Relaxed structures from a DFT study of Se on O's site in Ga2O3 (C2/m)

They can include metastable forms and reference structures, such as a clean host or a free molecule. Learned potentials proposed many of the starting structures, and made any amorphous part.

A periodic cell (Ga32O47Se, charge +4), relaxed in r2SCAN:
80
Lattice="7.5168 1.5199 -5.6385 -6.1282 7.5993 -0.0024 4.7396 7.5993 5.6432" pbc="T T T"
O 3.45 6.127 -5.274
Ga 1.657 9.153 -5.118
Ga 5.334 5.94 -4.746
Ga 5.242 3.044 -4.523
O 7.155 3.041 -4.22
O 1.075 7.66 -4.198
Ga 2.107 6.143 -3.957
Ga 8.201 4.527 -3.935
O 4.883 1.524 -3.403
O 4.876 4.606 -3.433
O 4.603 7.924 -3.237
O 4.683 10.432 -3.23
Se 3.355 9.217 -2.902
O 2.555 3.026 -2.206
O 8.782 7.62 -2.16
O 2.508 6.122 -2.15
O 2.56 12.12 -2.147
Ga 5.432 4.594 -1.693
Ga -0.649 9.14 -1.687
Ga -0.628 6.034 -1.643
Ga 5.41 13.708 -1.606
Ga 5.453 7.607 -1.511
Ga 5.472 10.675 -1.464
O 6.444 6.104 -1.39
O 0.316 10.669 -1.384
O 6.436 12.189 -1.388
O 0.29 4.484 -1.311
O 0.301 7.608 -1.324
O 6.436 9.131 -1.341
Ga 2.273 1.483 -1.17
Ga 2.182 4.519 -1.055
Ga 8.373 6.115 -1.01
Ga 8.34 9.122 -0.997
Ga 2.113 7.441 -0.806
Ga 2.113 10.816 -0.797
O 4.087 4.587 -0.378
O -1.97 6.024 -0.301
O 4.033 7.6 -0.333
O 10.321 9.113 -0.277
O -1.981 9.155 -0.318
O 4.053 10.668 -0.278
O 4.091 13.657 -0.296
O -4.017 7.588 0.112
O 8.178 7.615 0.344
O 1.978 9.136 0.273
O 2.044 2.994 0.394
O 1.986 5.986 0.422
O 8.151 10.627 0.351
O 1.996 12.222 0.463
Ga -2.085 7.592 0.804
Ga -2.214 10.741 0.945
Ga 3.926 9.148 1.037
Ga 3.91 6.046 1.053
Ga 3.948 12.178 1.15
Ga 3.891 15.173 1.131
O 5.785 6.097 1.398
O 5.811 9.119 1.397
O -0.361 10.589 1.418
O 5.859 12.197 1.402
O -0.368 4.546 1.484
O -0.327 7.571 1.462
Ga 6.831 7.6 1.623
Ga 0.699 9.1 1.696
Ga 6.814 10.652 1.661
Ga 0.605 12.154 1.708
Ga 0.677 6.035 1.756
O 3.403 7.609 2.083
O 3.584 4.542 2.237
O 3.568 10.609 2.246
O 3.568 13.671 2.272
O 1.285 15.168 3.342
O 1.22 9.089 3.45
O 1.157 12.135 3.446
Ga 3.827 7.569 3.797
Ga 4.062 10.55 4.008
O 4.996 8.954 4.373
O -1.154 13.78 4.354
Ga 0.858 13.669 4.494
Ga 0.813 10.617 4.592
O 2.693 10.584 5.271

A periodic cell (Ga32O47Se, charge +6), relaxed in r2SCAN:
80
Lattice="7.5168 1.5199 -5.6385 -6.1282 7.5993 -0.0024 4.7396 7.5993 5.6432" pbc="T T T"
Ga 1.395 9.201 -5.409
O 3.479 6.124 -5.299
Ga 5.384 5.977 -4.731
Ga 5.233 3.085 -4.46
O 7.19 2.985 -4.198
Ga 8.19 4.515 -3.95
Ga 2.252 6.046 -3.888
O 1.801 7.93 -3.871
O 4.926 1.502 -3.397
O 4.866 4.647 -3.416
Se 3.229 8.961 -3.422
O 4.6 7.857 -3.341
O 2.548 3.049 -2.247
O 2.584 12.18 -2.176
O 2.548 6.052 -2.092
O 8.885 7.679 -2.081
Ga 5.411 4.598 -1.655
Ga -0.601 9.145 -1.679
Ga 5.436 10.706 -1.671
Ga -0.634 6.028 -1.61
Ga 5.437 7.614 -1.553
Ga 5.432 13.704 -1.556
O 6.434 6.122 -1.405
O 6.392 9.149 -1.44
O 0.339 10.689 -1.433
O 6.465 12.178 -1.374
O 0.266 4.467 -1.323
O 0.314 7.591 -1.327
Ga 2.27 1.595 -1.13
Ga 2.176 4.489 -1.016
Ga 8.35 6.112 -1.013
Ga 8.2 9.143 -0.958
Ga 2.125 10.857 -0.851
Ga 2.096 7.399 -0.774
O 4.004 7.655 -0.437
O -1.981 9.142 -0.391
O 4.05 10.652 -0.428
O 4.108 4.518 -0.317
O -2 6.117 -0.264
O 10.352 9.044 -0.18
O 4.094 13.729 -0.236
O 2.008 9.159 0.201
O 2.027 2.966 0.356
O 2.021 5.929 0.433
O 8.032 7.634 0.385
O 8.159 10.617 0.363
O 2.021 12.253 0.44
O -4.121 7.713 0.493
Ga -1.812 7.701 0.832
Ga 3.941 9.171 0.927
Ga 3.931 5.971 1.038
Ga -2.203 10.645 1.066
Ga 3.951 12.206 1.123
Ga 3.638 15.175 1.135
O 5.794 9.138 1.371
O -0.281 10.56 1.417
O 5.863 12.248 1.377
O -0.33 4.573 1.501
O 5.778 6.075 1.453
O -0.113 7.572 1.473
Ga 6.772 10.669 1.633
Ga 0.854 9.134 1.718
Ga 0.631 12.14 1.693
Ga 0.788 6.002 1.817
Ga 6.717 7.611 1.752
O 3.418 7.595 1.962
O -2.591 8.97 2.167
O 3.569 10.621 2.171
O 3.591 4.527 2.291
O 3.6 13.71 2.287
O 1.206 12.12 3.436
O 1.372 9.037 3.493
O 1.145 15.18 3.53
Ga 3.52 7.537 3.706
Ga 4.029 10.543 3.955
O 4.901 8.9 4.305
Ga 0.85 13.588 4.527
O -1.201 13.832 4.466
Ga 0.847 10.597 4.593
O 2.718 10.587 5.302

A periodic cell (Ga32O47Se, charge +6), relaxed in r2SCAN:
80
Lattice="7.5168 1.5199 -5.6385 -6.1282 7.5993 -0.0024 4.7396 7.5993 5.6432" pbc="T T T"
O 3.398 6.219 -5.292
Ga 1.335 9.098 -5.249
Ga 5.278 6.117 -4.578
Ga 5.128 3.133 -4.451
O 6.985 3.006 -4.276
O 0.996 7.673 -4.133
Ga 2.063 6.177 -3.966
O 4.995 7.768 -3.461
O 4.799 1.549 -3.356
O 4.818 4.683 -3.383
Se 3.445 9.669 -3.153
O 2.73 11.218 -2.637
O 2.608 3.054 -2.21
O 2.511 6.116 -2.182
O 8.828 7.59 -2.063
Ga 5.435 4.599 -1.674
Ga -0.637 6.004 -1.654
Ga 5.5 7.595 -1.672
Ga -0.682 9.124 -1.654
Ga 5.394 13.737 -1.593
O 6.507 6.077 -1.379
O 0.302 10.662 -1.415
Ga 5.623 10.689 -1.388
O 6.489 12.249 -1.388
O 0.286 4.457 -1.33
O 0.282 7.587 -1.322
O 6.494 9.108 -1.307
Ga 2.24 1.608 -1.091
Ga 2.2 4.543 -1.084
Ga 8.366 9.158 -0.96
Ga 8.295 6.273 -0.775
Ga 2.115 7.404 -0.844
Ga 2.06 10.738 -0.791
O 4.073 7.626 -0.464
O -2.018 6.087 -0.361
O 4.063 10.621 -0.392
O 4.127 4.551 -0.348
O -2.005 9.068 -0.254
O 10.289 9.086 -0.305
O 4.042 13.605 -0.316
O 2.028 9.11 0.2
O 2.063 2.99 0.339
O 1.991 12.218 0.344
O 2.048 5.941 0.39
O 8.125 10.67 0.358
O 8.146 7.675 0.5
O -4.283 7.9 0.792
Ga -1.753 7.504 0.871
Ga 3.981 9.124 0.942
Ga 3.959 6.023 0.996
Ga -2.149 10.702 0.986
Ga 3.948 12.167 1.122
Ga 3.837 15.183 1.251
Ga 0.534 2.948 1.393
O 5.817 6.112 1.443
O -0.27 10.551 1.392
O 5.839 12.211 1.375
O -0.303 4.542 1.527
O -0.039 7.547 1.476
O 5.812 9.142 1.462
Ga 0.868 9.119 1.732
Ga 6.799 10.685 1.688
Ga 0.617 12.146 1.674
Ga 0.846 5.959 1.817
Ga 6.791 7.636 1.796
O 3.405 7.592 1.99
O 3.601 4.529 2.242
O 3.528 10.588 2.175
O -2.497 8.907 2.349
O 3.482 13.633 2.275
O 1.205 12.124 3.396
O 1.341 9.109 3.495
O 1.127 15.2 3.602
Ga 3.752 7.616 3.714
Ga 3.961 10.577 3.978
O 4.943 8.977 4.381
O -1.177 13.848 4.414
Ga 0.856 13.566 4.501
Ga 0.864 10.656 4.612
O 2.677 10.711 5.34

A periodic cell (Ga32O47Se, charge +6), relaxed in HSE06:
80
Lattice="7.5168 1.5199 -5.6385 -6.1282 7.5993 -0.0024 4.7396 7.5993 5.6432" pbc="T T T"
O 3.427 6.197 -5.249
Ga 1.363 9.153 -5.185
Ga 5.336 6.015 -4.677
Ga 5.2 3.129 -4.502
O 7.111 3.043 -4.18
O 1 7.682 -4.134
Ga 2.031 6.158 -3.979
Ga 8.167 4.523 -3.945
O 4.829 1.536 -3.468
O 4.864 4.667 -3.405
O 4.81 7.829 -3.28
Se 3.709 9.133 -3.347
O 4.84 10.417 -3.299
O 2.554 3.07 -2.209
O 2.354 6.173 -2.151
O 2.558 12.129 -2.174
O 8.842 7.614 -2.082
Ga -0.656 9.204 -1.814
Ga 5.437 4.612 -1.677
Ga -0.648 5.915 -1.735
Ga 5.399 13.702 -1.603
Ga 5.529 7.605 -1.458
Ga 5.52 10.681 -1.472
O 6.471 6.092 -1.362
O 0.309 10.677 -1.42
O 6.449 12.201 -1.39
O 0.28 4.426 -1.328
O 6.466 9.143 -1.314
O 0.075 7.582 -1.169
Ga 2.218 1.609 -1.111
Ga 2.177 4.55 -1.061
Ga 8.379 6.091 -0.99
Ga 8.344 9.127 -0.955
Ga 2.103 10.83 -0.854
Ga 2.057 7.43 -0.778
O 4.094 4.587 -0.373
O -1.994 6.029 -0.351
O 4.025 7.633 -0.413
O -1.99 9.181 -0.387
O 4.039 10.585 -0.384
O 10.343 9.12 -0.302
O 4.09 13.635 -0.29
O 1.972 9.124 0.181
Ga -1.362 7.614 0.331
O 2.057 2.95 0.402
O 2.013 5.963 0.417
O 8.156 7.61 0.406
O 8.147 10.659 0.362
O 2.008 12.184 0.449
O -4.178 7.613 0.63
Ga 3.956 6.036 1.026
Ga 3.979 9.131 0.974
Ga -2.179 10.735 0.967
Ga 3.926 12.147 1.117
Ga 3.841 15.14 1.117
O 5.818 6.117 1.447
O 5.84 9.111 1.444
O -0.308 10.567 1.404
O 5.83 12.193 1.382
O -0.329 4.581 1.478
O -0.108 7.584 1.589
Ga 0.856 9.163 1.745
Ga 6.802 10.668 1.664
Ga 0.613 12.153 1.694
Ga 0.804 5.984 1.833
Ga 6.856 7.611 1.752
O 3.425 7.602 2.021
O 3.625 4.549 2.234
O 3.575 10.567 2.208
O 3.503 13.641 2.238
O 1.148 12.125 3.44
O 1.305 9.1 3.499
O 1.142 15.19 3.58
Ga 3.802 7.558 3.731
Ga 4.008 10.519 3.998
O 4.97 8.933 4.417
O -1.178 13.799 4.415
Ga 0.804 13.582 4.532
Ga 0.827 10.618 4.602
O 2.683 10.647 5.307

A periodic cell (Ga32O47Se, charge +5, net moment 1 μB), relaxed in HSE06:
80
Lattice="7.5168 1.5199 -5.6385 -6.1282 7.5993 -0.0024 4.7396 7.5993 5.6432" pbc="T T T"
Ga 1.535 9.256 -5.394
O 3.51 6.091 -5.277
Ga 5.417 5.928 -4.779
Ga 5.261 3.052 -4.491
O 7.202 3.006 -4.219
Ga 8.234 4.505 -3.94
Ga 2.304 5.978 -3.882
O 1.804 7.879 -3.917
O 4.981 1.496 -3.402
O 4.903 4.611 -3.437
O 4.514 7.93 -3.262
Se 3.026 8.827 -3.118
O 2.51 3.008 -2.238
O 2.553 12.179 -2.156
O 2.55 6.017 -2.088
O 8.782 7.669 -2.121
Ga 5.406 4.589 -1.665
Ga -0.591 9.136 -1.67
Ga 5.418 10.711 -1.684
Ga -0.627 6.05 -1.606
Ga 5.446 13.706 -1.56
Ga 5.419 7.616 -1.521
O 6.407 6.122 -1.42
O 0.352 7.596 -1.361
O 6.361 9.152 -1.419
O 0.344 10.686 -1.43
O 0.265 4.483 -1.327
O 6.445 12.178 -1.347
Ga 2.335 1.513 -1.136
Ga 2.173 4.456 -1.003
Ga 8.341 6.123 -1.04
Ga 8.191 9.153 -1.016
Ga 2.115 7.398 -0.776
Ga 2.113 10.867 -0.809
O 4.006 7.624 -0.382
O -1.952 9.14 -0.397
O 4.032 10.632 -0.432
O 4.1 4.526 -0.328
O -1.97 6.093 -0.254
O 4.095 13.726 -0.262
O 10.433 9.036 -0.19
O -4.07 7.656 0.231
O 1.99 9.154 0.245
O 2.042 2.984 0.364
O 2.002 5.951 0.441
O 8.061 7.644 0.35
O 8.178 10.586 0.36
O 2.032 12.272 0.457
Ga -2.021 7.715 0.889
Ga 3.916 5.983 1.048
Ga 3.912 9.169 0.956
Ga -2.191 10.664 1.08
Ga 3.977 12.221 1.117
Ga 3.658 15.19 1.108
O 5.782 9.123 1.346
O 5.778 6.08 1.407
O -0.236 7.57 1.432
O -0.266 10.615 1.395
O 5.893 12.211 1.373
O -0.321 4.539 1.482
Ga 6.79 10.625 1.629
Ga 6.726 7.604 1.685
Ga 0.746 9.117 1.691
Ga 0.646 12.171 1.716
Ga 0.709 6.029 1.772
O 3.418 7.595 2.009
O -2.552 9.086 2.169
O 3.603 10.643 2.169
O 3.609 4.554 2.295
O 3.678 13.728 2.268
O 1.219 15.169 3.397
O 1.254 9.071 3.462
O 1.162 12.174 3.468
Ga 3.68 7.525 3.728
Ga 4.059 10.554 3.943
O 4.921 8.919 4.277
O -1.179 13.817 4.436
Ga 0.831 10.62 4.577
Ga 0.881 13.679 4.567
O 2.719 10.565 5.253

A periodic cell (Ga32O47Se, charge +4), relaxed in HSE06:
80
Lattice="7.5168 1.5199 -5.6385 -6.1282 7.5993 -0.0024 4.7396 7.5993 5.6432" pbc="T T T"
O 3.511 6.077 -5.273
Ga 1.617 9.268 -5.304
Ga 5.421 5.915 -4.788
Ga 5.266 3.042 -4.502
O 7.177 3.057 -4.246
Ga 8.25 4.511 -3.927
Ga 2.294 5.99 -3.89
O 1.768 7.873 -3.924
O 4.991 1.497 -3.393
O 4.912 4.602 -3.441
O 4.451 8.01 -3.177
Se 2.869 8.779 -2.858
O 2.506 2.998 -2.24
O 2.558 5.948 -2.104
O 8.747 7.669 -2.148
O 2.545 12.186 -2.14
Ga 5.405 4.584 -1.669
Ga 5.411 10.711 -1.689
Ga -0.64 6.051 -1.589
Ga -0.601 9.121 -1.649
Ga 5.451 13.708 -1.569
Ga 5.408 7.617 -1.518
O 6.403 6.121 -1.419
O 6.353 9.155 -1.392
O 0.347 10.675 -1.432
O 0.256 4.481 -1.321
O 0.337 7.582 -1.336
O 6.44 12.18 -1.339
Ga 2.36 1.482 -1.173
Ga 8.341 6.136 -1.056
Ga 2.165 4.445 -0.994
Ga 8.195 9.155 -1.041
Ga 2.159 7.415 -0.864
Ga 2.109 10.867 -0.789
O -1.959 9.143 -0.39
O 4.024 10.61 -0.435
O 4.104 4.528 -0.328
O 4.049 7.575 -0.308
O 4.099 13.728 -0.271
O -1.979 6.073 -0.238
O 10.46 9.029 -0.179
O -4.033 7.656 0.143
O 8.081 7.647 0.332
O 1.99 9.16 0.281
O 2.044 3.005 0.372
O 1.997 5.987 0.42
O 8.182 10.576 0.361
O 2.043 12.281 0.465
Ga 3.906 6.012 1.046
Ga -2.15 7.722 0.955
Ga 3.894 9.154 0.984
Ga -2.181 10.684 1.07
Ga 3.981 12.224 1.12
Ga 3.679 15.198 1.106
O 5.78 6.08 1.408
O -0.31 7.572 1.442
O 5.776 9.125 1.356
O -0.256 10.638 1.376
O 5.892 12.206 1.36
O -0.319 4.54 1.48
Ga 6.734 7.604 1.646
Ga 6.791 10.625 1.627
Ga 0.687 6.055 1.733
Ga 0.7 9.105 1.676
Ga 0.654 12.181 1.72
O 3.416 7.601 2.066
O -2.517 9.165 2.172
O 3.616 10.648 2.179
O 3.611 4.578 2.291
O 3.698 13.731 2.268
O 1.264 15.156 3.331
O 1.208 9.085 3.451
O 1.167 12.176 3.469
Ga 3.77 7.519 3.77
Ga 4.07 10.545 3.952
O 4.955 8.927 4.298
O -1.145 13.793 4.442
Ga 0.823 10.627 4.575
Ga 0.899 13.698 4.553
O 2.71 10.559 5.236

A periodic cell (Ga32O47Se, charge +3, net moment 1 μB), relaxed in HSE06:
80
Lattice="7.5168 1.5199 -5.6385 -6.1282 7.5993 -0.0024 4.7396 7.5993 5.6432" pbc="T T T"
O 3.425 6.115 -5.3
Ga 1.631 9.133 -5.158
Ga 5.322 6.049 -4.613
Ga 5.256 3.07 -4.516
O 7.2 3.042 -4.233
O 1.062 7.653 -4.24
Ga 8.235 4.555 -3.951
Ga 2.116 6.162 -3.966
O 5 7.577 -3.463
O 4.935 1.535 -3.388
O 4.921 4.584 -3.409
O 4.574 10.222 -3.117
Se 3.02 9.404 -2.793
O 2.554 3.009 -2.188
O 2.503 6.108 -2.162
O 8.776 7.655 -2.168
O 2.552 12.217 -2.163
Ga 5.479 4.598 -1.682
Ga 5.458 7.588 -1.681
Ga -0.613 6.052 -1.647
Ga -0.662 9.13 -1.643
Ga 5.421 13.695 -1.623
O 0.346 7.62 -1.365
Ga 5.482 10.634 -1.446
O 0.307 10.661 -1.353
O 6.425 12.16 -1.41
O 0.309 4.499 -1.335
O 6.458 6.105 -1.341
O 6.445 9.105 -1.348
Ga 2.282 1.473 -1.129
Ga 2.191 4.524 -1.072
Ga 8.377 6.14 -1.019
Ga 8.335 9.14 -0.997
Ga 2.156 10.803 -0.875
Ga 2.147 7.441 -0.815
O 4.104 4.598 -0.397
O -1.979 6.055 -0.388
O 4.063 7.644 -0.424
O -1.982 9.113 -0.261
O 10.337 9.14 -0.292
O 4.09 10.684 -0.253
O 4.1 13.67 -0.314
O -4.052 7.579 0.145
O 2.01 9.129 0.304
O 2.088 2.984 0.402
O 2.024 6 0.42
O 8.198 7.63 0.359
O 8.159 10.632 0.369
O 2.027 12.191 0.442
Ga -2.138 7.489 0.933
Ga -2.163 10.761 0.897
Ga 3.946 6.053 1.029
Ga 3.94 9.165 1.026
Ga 3.962 12.179 1.144
Ga 3.892 15.179 1.135
O -0.287 4.545 1.415
O 5.813 6.096 1.385
O -0.29 7.599 1.42
O 5.828 9.136 1.39
O -0.336 10.598 1.414
O 5.878 12.204 1.406
Ga 6.826 7.614 1.613
Ga 0.682 6.058 1.739
Ga 0.721 9.11 1.695
Ga 6.821 10.662 1.68
Ga 0.64 12.156 1.681
O 3.477 7.609 2.057
O 3.631 4.541 2.213
O 3.603 10.613 2.264
O 3.59 13.673 2.262
O 1.24 15.188 3.346
O 1.131 12.143 3.431
O 1.216 9.112 3.461
Ga 3.842 7.582 3.779
Ga 4.046 10.58 4.039
O -1.16 13.78 4.325
O 4.987 8.973 4.369
Ga 0.886 13.672 4.495
Ga 0.825 10.648 4.616
O 2.696 10.637 5.315

A periodic cell (Ga32O47Se, charge +2), relaxed in HSE06:
80
Lattice="7.5168 1.5199 -5.6385 -6.1282 7.5993 -0.0024 4.7396 7.5993 5.6432" pbc="T T T"
O 3.422 6.114 -5.299
Ga 5.234 3.059 -4.573
Ga 5.323 6.035 -4.629
Ga 1.86 9.176 -4.605
O 7.127 3.14 -4.341
O 1.054 7.599 -4.29
Ga 2.123 6.126 -3.965
Ga 8.232 4.565 -3.942
O 5.053 7.539 -3.472
O 4.964 1.528 -3.403
O 4.904 4.57 -3.432
O 4.597 10.199 -3.099
Se 3.064 9.319 -2.58
O 2.57 3.016 -2.192
O 2.522 6.087 -2.167
O 8.711 7.638 -2.192
O 2.541 12.253 -2.167
Ga 5.447 4.585 -1.7
Ga -0.62 6.079 -1.661
Ga 5.423 7.572 -1.666
Ga -0.674 9.127 -1.645
Ga 5.402 13.679 -1.644
O 0.373 7.633 -1.383
Ga 5.495 10.612 -1.435
O 0.294 10.66 -1.36
O 6.412 12.153 -1.413
O 0.311 4.53 -1.347
O 6.429 6.084 -1.349
O 6.437 9.075 -1.326
Ga 2.24 1.48 -1.125
Ga 2.193 4.526 -1.068
Ga 8.345 6.15 -1.03
Ga 8.349 9.135 -1.036
Ga 2.153 10.826 -0.902
Ga 2.197 7.442 -0.832
O 4.089 4.587 -0.403
O -1.993 6.069 -0.407
O 4.094 7.571 -0.325
O -1.996 9.114 -0.273
O 10.233 9.131 -0.334
O 4.082 13.673 -0.335
O 4.104 10.682 -0.234
O -4.042 7.577 0.171
O 2.026 9.121 0.321
O 2.08 2.978 0.407
O 2.023 6.019 0.427
O 8.174 7.61 0.359
O 8.138 10.64 0.358
O 2.02 12.186 0.436
Ga -2.17 10.762 0.879
Ga -2.16 7.482 0.952
Ga 3.936 6.085 1.088
Ga 3.924 9.153 1.09
Ga 3.952 12.184 1.129
Ga 3.887 15.194 1.076
O -0.288 4.541 1.372
O 5.819 6.084 1.383
O -0.304 7.608 1.39
O 5.825 9.137 1.394
O -0.344 10.602 1.396
O 5.871 12.193 1.404
Ga 6.814 7.609 1.618
Ga 0.653 6.062 1.713
Ga 0.709 9.113 1.671
Ga 6.82 10.655 1.683
Ga 0.639 12.151 1.677
O 3.609 4.529 2.196
O 3.521 7.616 2.182
O 3.602 13.692 2.24
O 3.582 10.644 2.263
O 1.154 9.126 3.439
O 1.137 12.141 3.421
O 1.216 15.19 3.356
Ga 3.979 7.589 3.928
Ga 4.045 10.609 4.032
O 5.031 9.066 4.309
O -1.121 13.695 4.26
Ga 0.84 13.667 4.499
Ga 0.81 10.651 4.593
O 2.668 10.653 5.277

A periodic cell (Ga32O47Se, charge +1, net moment 1 μB), relaxed in HSE06:
80
Lattice="7.5168 1.5199 -5.6385 -6.1282 7.5993 -0.0024 4.7396 7.5993 5.6432" pbc="T T T"
O 3.425 6.117 -5.26
Ga 5.246 3.069 -4.573
Ga 5.309 6.081 -4.595
Ga 1.87 9.124 -4.568
O 7.149 3.102 -4.349
O 1.031 7.544 -4.344
Ga 8.216 4.555 -3.952
Ga 2.107 6.093 -3.939
O 4.987 1.524 -3.428
O 4.934 4.581 -3.414
O 5.002 7.633 -3.424
Se 2.887 9.121 -2.473
O 2.564 3.008 -2.212
O 2.532 6 -2.157
O 8.682 7.637 -2.187
O 2.53 12.225 -2.176
Ga 5.416 4.565 -1.65
Ga -0.67 6.059 -1.651
Ga -0.667 9.115 -1.662
Ga 5.444 7.597 -1.626
Ga 5.451 10.663 -1.621
Ga 5.422 13.7 -1.621
O 0.331 7.591 -1.384
O 0.316 10.648 -1.388
O 0.29 4.525 -1.344
O 6.418 6.078 -1.348
O 6.415 9.128 -1.344
O 6.423 12.184 -1.349
Ga 2.244 1.488 -1.124
Ga 2.196 4.477 -1.025
Ga 8.333 6.137 -1.043
Ga 8.327 9.146 -1.032
Ga 2.183 7.421 -0.885
Ga 2.171 10.812 -0.889
O -2.008 6.081 -0.355
O -2.005 9.109 -0.364
O 4.092 4.53 -0.337
O 4.112 7.547 -0.303
O 10.222 9.13 -0.35
O 4.119 10.692 -0.295
O 4.066 13.679 -0.344
O -4.057 7.599 0.185
O 2.04 3.003 0.382
O 2.029 6.013 0.416
O 8.152 7.617 0.355
O 2.039 9.128 0.353
O 8.143 10.643 0.375
O 2.03 12.2 0.423
Ga -2.147 7.601 1.002
Ga 3.94 6.043 1.081
Ga 3.923 9.129 1.062
Ga -2.201 10.633 1.053
Ga 3.954 12.173 1.099
Ga 3.866 15.183 1.066
O -0.306 4.551 1.401
O 5.828 6.072 1.399
O -0.256 7.6 1.356
O 5.817 9.12 1.387
O -0.285 10.629 1.371
O 5.85 12.177 1.41
Ga 6.804 7.599 1.633
Ga 0.674 6.063 1.7
Ga 0.713 9.122 1.683
Ga 6.801 10.641 1.669
Ga 0.671 12.155 1.696
O 3.594 4.541 2.236
O 3.521 7.595 2.179
O -2.511 9.092 2.217
O 3.573 10.634 2.234
O 3.575 13.675 2.235
O 1.163 12.155 3.449
O 1.22 15.185 3.364
O 1.153 9.137 3.455
Ga 3.98 7.6 3.924
Ga 4.027 10.613 4.011
O 5.028 9.081 4.269
O -1.103 13.715 4.266
Ga 0.85 13.683 4.532
Ga 0.804 10.659 4.616
O 2.671 10.656 5.291

A periodic cell (Ga32O47Se), relaxed in HSE06:
80
Lattice="7.5168 1.5199 -5.6385 -6.1282 7.5993 -0.0024 4.7396 7.5993 5.6432" pbc="T T T"
O 3.422 6.105 -5.263
Ga 5.26 3.053 -4.59
Ga 5.335 6.061 -4.616
Ga 1.945 9.114 -4.363
O 7.165 3.082 -4.348
O 1.041 7.546 -4.342
Ga 8.235 4.534 -3.954
Ga 2.112 6.095 -3.936
O 5.113 7.568 -3.476
O 4.983 1.516 -3.443
O 4.937 4.565 -3.432
Se 3.027 9.123 -2.35
O 2.56 3.021 -2.209
O 2.548 6.011 -2.16
O 8.654 7.63 -2.192
O 2.532 12.22 -2.179
Ga 5.404 4.575 -1.664
Ga -0.691 6.059 -1.672
Ga 5.389 7.614 -1.651
Ga -0.67 9.114 -1.677
Ga 5.401 10.642 -1.65
O 0.288 4.536 -1.363
O 6.391 6.091 -1.353
O 0.3 7.579 -1.395
O 0.283 10.658 -1.392
O 6.394 9.124 -1.34
O 6.397 12.168 -1.347
Ga 2.24 1.499 -1.101
Ga 2.193 4.501 -1.023
Ga 8.307 6.124 -1.045
Ga 8.3 9.139 -1.035
Ga 2.156 7.471 -0.906
Ga 2.145 10.766 -0.916
O -2.024 6.068 -0.385
O -2.009 9.109 -0.391
O 10.204 9.128 -0.358
O 4.062 13.693 -0.358
O 4.087 4.542 -0.345
O 4.121 7.532 -0.258
O 4.127 10.713 -0.263
O -4.058 7.594 0.219
O 2.049 2.997 0.373
O 2.021 6.026 0.404
O 8.139 7.617 0.355
O 2.03 9.126 0.408
O 8.135 10.643 0.38
O 2.026 12.204 0.393
Ga -2.161 7.595 1.014
Ga -2.167 10.651 1.025
Ga 3.877 15.186 1.041
Ga 3.934 6.064 1.087
Ga 3.91 9.13 1.079
Ga 3.95 12.169 1.079
O -0.254 7.596 1.328
O -0.257 10.656 1.343
O -0.272 4.52 1.359
O 5.832 6.074 1.411
O 5.811 9.129 1.406
O 5.846 12.187 1.42
Ga 6.796 7.608 1.641
Ga 0.658 6.056 1.689
Ga 0.683 9.124 1.696
Ga 6.796 10.65 1.674
Ga 0.694 12.169 1.692
O 3.588 4.551 2.223
O 3.529 7.6 2.217
O -2.391 9.148 2.161
O 3.559 10.646 2.244
O 3.557 13.674 2.21
O 1.199 15.189 3.379
O 1.125 9.134 3.465
O 1.154 12.148 3.454
Ga 4.006 7.599 3.963
Ga 4.032 10.618 4.008
Ga -2.099 12.171 4.003
O 5.034 9.096 4.269
O -1.102 13.698 4.265
Ga 0.836 13.681 4.549
Ga 0.779 10.651 4.62
O 2.67 10.643 5.281

A periodic cell (Ga32O47Se, charge +6), relaxed in DD-RSH-CAM:
80
Lattice="7.5168 1.5199 -5.6385 -6.1282 7.5993 -0.0024 4.7396 7.5993 5.6432" pbc="T T T"
O 3.436 6.2 -5.237
Ga 1.363 9.153 -5.182
Ga 5.342 6.001 -4.695
Ga 5.205 3.126 -4.515
O 7.112 3.053 -4.212
O 1.003 7.665 -4.176
Ga 2.032 6.153 -3.973
Ga 8.164 4.525 -3.939
O 4.879 1.536 -3.477
O 4.906 4.658 -3.414
O 4.807 7.841 -3.272
Se 3.732 9.135 -3.349
O 4.833 10.412 -3.287
O 2.518 3.07 -2.202
O 2.515 12.131 -2.162
O 2.314 6.174 -2.139
O 8.787 7.613 -2.08
Ga -0.65 9.208 -1.814
Ga 5.443 4.615 -1.678
Ga -0.635 5.918 -1.74
Ga 5.406 13.697 -1.603
Ga 5.521 7.612 -1.452
Ga 5.511 10.673 -1.464
O 6.455 6.099 -1.353
O 0.306 10.678 -1.412
O 6.435 12.191 -1.373
O 0.278 4.43 -1.316
O 6.458 9.143 -1.303
O 0.07 7.585 -1.17
Ga 2.22 1.61 -1.106
Ga 2.171 4.551 -1.053
Ga 8.367 6.094 -0.986
Ga 8.337 9.126 -0.955
Ga 2.062 7.426 -0.754
Ga 2.097 10.837 -0.832
O 4.089 4.591 -0.382
O -1.991 6.026 -0.367
O 4.021 7.634 -0.408
O -1.989 9.177 -0.398
O 4.032 10.588 -0.377
O 10.351 9.117 -0.317
O 4.08 13.632 -0.309
O 1.974 9.123 0.2
Ga -1.351 7.609 0.298
O 2.065 2.952 0.412
O 2.019 5.966 0.435
O 8.165 7.612 0.418
O 8.154 10.654 0.37
O 2.01 12.184 0.464
O -4.177 7.615 0.645
Ga 3.961 6.04 1.028
Ga 3.983 9.133 0.98
Ga -2.175 10.748 0.953
Ga 3.935 12.148 1.11
Ga 3.847 15.136 1.105
O 5.826 6.119 1.434
O 5.85 9.111 1.433
O -0.311 10.574 1.395
O 5.838 12.19 1.379
O -0.327 4.578 1.467
O -0.104 7.581 1.557
Ga 0.831 9.161 1.741
Ga 6.803 10.666 1.666
Ga 0.608 12.156 1.695
Ga 0.788 5.985 1.83
Ga 6.853 7.611 1.752
O 3.469 7.604 2.03
O 3.659 4.555 2.23
O 3.615 10.57 2.212
O 3.549 13.638 2.229
O 1.103 12.121 3.447
O 1.252 9.098 3.498
O 1.112 15.189 3.585
Ga 3.836 7.56 3.737
Ga 4.019 10.524 4.004
O 4.973 8.937 4.427
O -1.176 13.793 4.417
Ga 0.802 13.577 4.538
Ga 0.815 10.611 4.601
O 2.672 10.645 5.289
